Relaxed structures: MgMoO4

In MgMoO4, one Mo atom in 4 (site 1 of 2) was replaced by Ti, Ag or Bi. All runs used one cell of 24 atoms, in which the atoms and the lattice relaxed.

Ti substituting for Mo (site 1 of 2) in MgMoO4 (C2/m), 1 in 4, spin-polarized, relaxed in HSE06:
24
Lattice="5.2574 -4.6224 -0.0284 5.2574 4.6224 -0.0284 -2.0362 0 6.6684" pbc="T T T"
Mg 5.257 -2.906 -0.028
O 3.901 -1.364 -0.004
Mg 5.257 2.984 -0.028
O 6.625 1.48 0.138
O 1.404 0.032 0.259
Mo 7.475 0.026 0.508
O 5.15 -3.144 2.027
O 5.047 3.183 2.024
O 7.64 -0.078 2.234
Mg 1.296 0.05 2.409
O 2.758 -1.41 2.641
O 3.015 1.242 2.594
Ti 4.239 -2.345 3.306
Mo 4.239 2.237 3.306
O 5.72 -1.41 3.971
O 5.463 1.242 4.017
Mg 7.183 0.05 4.202
O 0.839 -0.078 4.378
O 3.329 -3.144 4.584
O 3.431 3.183 4.588
Mo 1.003 0.026 6.104
O 7.075 0.032 6.352
O 1.853 1.48 6.474
O 4.578 -1.364 6.616

Ti substituting for Mo (site 1 of 2) in MgMoO4 (C2/m), 1 in 4, spin-polarized, relaxed in PBEsol:
24
Lattice="5.2429 -4.5671 -0.101 5.2429 4.5671 -0.101 -2.1216 0 6.7606" pbc="T T T"
Mg 5.243 -2.88 -0.101
Mg 5.243 2.941 -0.101
O 6.614 -1.39 -0.009
O 6.621 1.472 0.048
O 1.381 0.003 0.241
Mo 7.5 0.029 0.454
O 5.129 -3.123 1.915
O 5.027 3.135 1.967
O 7.733 0.006 2.199
Mg 1.296 0 2.423
O 2.967 1.226 2.541
O 2.792 -1.334 2.759
Ti 4.182 -2.347 3.279
Mo 4.182 2.236 3.279
O 5.572 -1.334 3.799
O 5.397 1.226 4.017
Mg 7.068 0 4.135
O 0.632 0.006 4.359
O 3.235 -3.123 4.643
O 3.337 3.135 4.592
Mo 0.864 0.029 6.105
O 6.984 0.003 6.317
O 1.743 1.472 6.511
O 1.75 -1.39 6.568

Ti substituting for Mo (site 1 of 2) in MgMoO4 (C2/m), 1 in 4, spin-polarized, relaxed in r2SCAN:
24
Lattice="5.26 -4.5775 -0.082 5.26 4.5775 -0.082 -2.1051 0 6.7085" pbc="T T T"
Mg 5.26 -2.882 -0.082
O 6.627 -1.376 -0.077
Mg 5.26 2.962 -0.082
O 6.637 1.488 0.068
O 1.389 0.022 0.249
Mo 7.504 0.032 0.446
O 5.157 -3.12 1.949
O 5.043 3.152 1.973
O 7.707 -0.037 2.188
Mg 1.294 0.022 2.412
O 2.985 1.226 2.538
O 2.756 -1.385 2.698
Ti 4.207 -2.355 3.272
Mo 4.207 2.23 3.272
O 5.659 -1.385 3.847
O 5.43 1.226 4.006
Mg 7.121 0.022 4.133
O 0.708 -0.037 4.356
O 3.258 -3.12 4.596
O 3.372 3.152 4.572
Mo 0.911 0.032 6.099
O 7.026 0.022 6.295
O 1.778 1.488 6.476
O 1.788 -1.376 6.621

Ag substituting for Mo (site 1 of 2) in MgMoO4 (C2/m), 1 in 4, spin-polarized, relaxed in HSE06:
24
Lattice="5.3724 -4.3576 0.0593 5.3724 4.3576 0.0593 -1.9659 0 6.7389" pbc="T T T"
Mg 5.372 -2.655 0.059
O 3.922 -1.26 0.118
Mg 5.372 2.905 0.059
O 1.436 0.101 0.202
O 6.739 1.467 0.275
Mo 7.646 0.074 0.711
O 5.654 -2.646 2.084
O 5.206 3.067 2.169
O 2.812 -1.833 2.293
O 7.692 -0.208 2.433
Mg 1.46 0.028 2.441
O 3.21 1.063 2.694
Ag 4.39 -2.054 3.429
Mo 4.39 2.096 3.429
O 5.569 1.063 4.163
O 1.087 -0.208 4.425
Mg 7.319 0.028 4.417
O 5.967 -1.833 4.565
O 3.573 3.067 4.688
O 3.125 -2.646 4.774
Mo 1.133 0.074 6.146
O 2.04 1.467 6.583
O 4.857 -1.26 6.74
O 7.343 0.101 6.656

Ag substituting for Mo (site 1 of 2) in MgMoO4 (C2/m), 1 in 4, spin-polarized, relaxed in PBEsol:
24
Lattice="5.4721 -4.2422 0.0507 5.4721 4.2422 0.0507 -2.0127 0 6.7281" pbc="T T T"
Mg 5.472 -2.433 0.051
O 6.998 -1.106 0.08
Mg 5.472 2.944 0.051
O 1.463 0.173 0.171
O 6.864 1.571 0.23
Mo 7.838 0.253 0.791
O 5.78 -2.594 2.047
O 3.069 -2.272 2.059
O 5.322 3.018 2.17
Mg 1.528 0.071 2.341
O 7.713 -0.198 2.524
O 3.311 0.986 2.628
Ag 4.466 -2.345 3.415
Mo 4.466 2.032 3.415
O 5.621 0.986 4.201
O 1.218 -0.198 4.306
Mg 7.403 0.071 4.489
O 3.609 3.018 4.66
O 3.151 -2.594 4.782
O 5.863 -2.272 4.771
Mo 1.094 0.253 6.039
O 2.068 1.571 6.6
O 1.933 -1.106 6.75
O 7.469 0.173 6.659

Ag substituting for Mo (site 1 of 2) in MgMoO4 (C2/m), 1 in 4, spin-polarized, relaxed in r2SCAN:
24
Lattice="5.4434 -4.2499 0.0602 5.4434 4.2499 0.0602 -1.9904 0 6.7123" pbc="T T T"
Mg 5.443 -2.495 0.06
O 3.946 -1.15 0.088
Mg 5.443 2.922 0.06
O 1.456 0.158 0.159
O 6.807 1.531 0.275
Mo 7.765 0.184 0.788
O 5.767 -2.584 2.067
O 2.993 -2.07 2.099
O 5.292 3.015 2.167
Mg 1.525 0.027 2.354
O 7.709 -0.221 2.51
O 3.288 0.982 2.639
Ag 4.448 -2.199 3.416
Mo 4.448 2.029 3.416
O 5.608 0.982 4.194
O 1.188 -0.221 4.323
Mg 7.372 0.027 4.479
O 5.903 -2.07 4.734
O 3.604 3.015 4.666
O 3.129 -2.584 4.766
Mo 1.131 0.184 6.045
O 2.09 1.531 6.558
O 4.951 -1.15 6.745
O 7.44 0.158 6.673

Bi substituting for Mo (site 1 of 2) in MgMoO4 (C2/m), 1 in 4, spin-polarized, relaxed in HSE06:
24
Lattice="5.2205 -4.661 -0.0627 5.2205 4.661 -0.0627 -2.062 0 6.8394" pbc="T T T"
Mg 5.221 -2.889 -0.063
Mg 5.221 2.988 -0.063
O 6.593 1.471 0.096
O 6.559 -1.368 0.233
O 1.414 -0.025 0.216
Mo 7.456 0.057 0.577
O 5.2 -3.28 1.877
O 5.013 3.176 2.051
O 7.708 0.159 2.322
Mg 1.345 -0.014 2.427
O 2.832 -1.355 2.467
O 2.973 1.26 2.654
Bi 4.19 -2.518 3.357
Mo 4.19 2.26 3.357
O 5.406 1.26 4.06
O 5.547 -1.355 4.247
Mg 7.034 -0.014 4.287
O 0.671 0.159 4.392
O 3.366 3.176 4.663
O 3.179 -3.28 4.837
Mo 0.923 0.057 6.137
O 1.82 -1.368 6.481
O 6.965 -0.025 6.498
O 1.786 1.471 6.618

Bi substituting for Mo (site 1 of 2) in MgMoO4 (C2/m), 1 in 4, spin-polarized, relaxed in PBEsol:
24
Lattice="5.2675 -4.6028 -0.0525 5.2675 4.6028 -0.0525 -2.0672 0 6.8396" pbc="T T T"
Mg 5.267 -2.881 -0.053
Mg 5.267 2.957 -0.053
O 6.653 1.469 0.089
O 6.631 -1.383 0.212
O 1.393 -0.018 0.225
Mo 7.539 0.048 0.567
O 5.259 -3.212 1.905
O 5.057 3.13 2.058
O 7.776 0.115 2.324
O 2.841 -1.288 2.395
Mg 1.318 -0.02 2.446
O 3.008 1.193 2.654
Bi 4.234 -2.355 3.367
Mo 4.234 2.213 3.367
O 5.46 1.193 4.081
O 5.626 -1.288 4.339
Mg 7.15 -0.02 4.288
O 0.692 0.115 4.41
O 3.41 3.13 4.676
O 3.209 -3.212 4.829
Mo 0.929 0.048 6.167
O 1.837 -1.383 6.522
O 7.074 -0.018 6.509
O 1.815 1.469 6.646

Bi substituting for Mo (site 1 of 2) in MgMoO4 (C2/m), 1 in 4, spin-polarized, relaxed in r2SCAN:
24
Lattice="5.2598 -4.6017 -0.0569 5.2598 4.6017 -0.0569 -2.0699 0 6.8351" pbc="T T T"
Mg 5.26 -2.881 -0.057
Mg 5.26 2.958 -0.057
O 6.641 1.469 0.089
O 6.622 -1.384 0.197
O 1.396 -0.014 0.224
Mo 7.524 0.047 0.565
O 5.234 -3.208 1.896
O 5.045 3.135 2.048
O 7.759 0.112 2.322
O 2.8 -1.32 2.417
Mg 1.315 -0.007 2.433
O 2.995 1.204 2.651
Bi 4.225 -2.367 3.361
Mo 4.225 2.219 3.361
O 5.454 1.204 4.07
O 5.649 -1.32 4.304
Mg 7.135 -0.007 4.289
O 0.69 0.112 4.399
O 3.404 3.135 4.674
O 3.215 -3.208 4.826
Mo 0.926 0.047 6.157
O 1.828 -1.384 6.524
O 7.053 -0.014 6.498
O 1.808 1.469 6.633
